Relaxed structures: CdZn

In CdZn, every Cd atom was replaced by Al, Ga or Hg. Each began in the structure of CdZn, and the atoms and the lattice relaxed within its symmetry.

CdZn (P-6m2), relaxed in PBEsol (VASP):
{"group": "P-6m2", "cell": {"a": 2.919, "c": 4.791}, "sites": [["Cd", "1d", "1/3", "2/3", 0.5], ["Zn", "1a", 0, 0, 0]]}

AlZn (P-6m2), relaxed in PBEsol (VASP):
{"group": "P-6m2", "cell": {"a": 2.78, "c": 4.618}, "sites": [["Al", "1d", "1/3", "2/3", 0.5], ["Zn", "1a", 0, 0, 0]]}

GaZn (P-6m2), unstable to distortion according to a learned potential, relaxed in PBEsol (VASP):
{"group": "P-6m2", "cell": {"a": 2.725, "c": 5.04}, "sites": [["Ga", "1d", "1/3", "2/3", 0.5], ["Zn", "1a", 0, 0, 0]]}

HgZn (P-6m2), unstable to distortion according to a learned potential, relaxed in PBEsol (VASP):
{"group": "P-6m2", "cell": {"a": 3.241, "c": 4.182}, "sites": [["Hg", "1d", "1/3", "2/3", 0.5], ["Zn", "1a", 0, 0, 0]]}

GaZn (P-6m2), held on the lattice of CdZn, relaxed in PBEsol (VASP):
{"group": "P-6m2", "cell": {"a": 2.919, "c": 4.791}, "sites": [["Ga", "1d", "1/3", "2/3", 0.5], ["Zn", "1a", 0, 0, 0]]}
